Computed properties of Mo4Al3 (Fmmm)

This crystal was built from Mo4Ag3 (Fmmm; itself made from Mo by substitution) by replacing Ag by Al.

How was it computed?
r2SCAN: meta-GGA DFT (our DFT code), gave the structure
HSE06: hybrid DFT (our DFT code), relaxed for itself
PBEsol: plane-wave DFT (our DFT code), relaxed for itself
MACE-MPA-0: machine-learned potential, relaxed for itself

Computing times, on virtual CPUs of a shared AMD EPYC server
Method | k-points | One run
r2SCAN (our DFT code) | 15×15×15 | 2 min on 2 CPUs
r2SCAN (VASP) | 15×15×15 | not given
PBEsol (our DFT code) | 15×15×15 | 1.9 min on 1 CPU
r2SCAN+SOC (our DFT code) | 15×15×15 | 67 s on 8 CPUs
HSE06 (our DFT code) | 12×12×12 | 66 s on 16 CPUs
HISS (our DFT code) | 12×12×12 | 39 s on 16 CPUs
MACE-MPA-0 | n/a | under 1 s on 1 CPU
One run is the wall time to compute the 7-atom cell from scratch, at fixed geometry with those k-points, plus any analysis of its bands, orbitals and charges, which differs between methods.

HSE06 tends to make a metal's bands too wide and its moments too large, so a GGA is often nearer to measurement. The density of states is a broadened average over interpolated bands, and can be 20% or more from the value at the Fermi level itself.

Where are the atoms?
The crystal is orthorhombic (Fmmm). Its primitive cell in extended XYZ format, in Å:
7
Lattice="1.613 2.1925 0 -1.613 2.1925 0 1.613 0 15.0545" pbc="T T T"
Mo 0 2.192 6.433
Mo 1.613 2.192 8.622
Mo 1.613 2.192 12.914
Mo 0 2.192 2.141
Al 1.613 2.192 4.279
Al 0 2.192 10.775
Al 0 0 0

What does the calculation predict?
Property | Method and value
Formation energy (eV/atom) | r2SCAN gives −0.129, HSE06 gives −0.112, PBEsol gives −0.098, MACE-MPA-0 gives −0.102
Volume per atom (Å³) | r2SCAN gives 15.21, HSE06 gives 15.05, PBEsol gives 15.01, MACE-MPA-0 gives 15.38
Bulk modulus (GPa) | PBEsol gives 199, MACE-MPA-0 gives 210
Density of states at E_F (states/eV per atom) | r2SCAN gives 0.53, HSE06 gives 0.44, PBEsol gives 0.56
Shear modulus (GPa) | PBEsol gives 87, MACE-MPA-0 gives 75
Debye temperature from elasticity (K) | PBEsol gives 464, MACE-MPA-0 gives 435

It has no band gap in r2SCAN, and the states at the Fermi level are mainly Mo d. It has none in HSE06 or HISS either. The force field EAM disagrees on the bulk modulus, giving 107 GPa.

What is known of its stability?
At 0 K, PBEsol finds no imaginary vibration at the zone centre.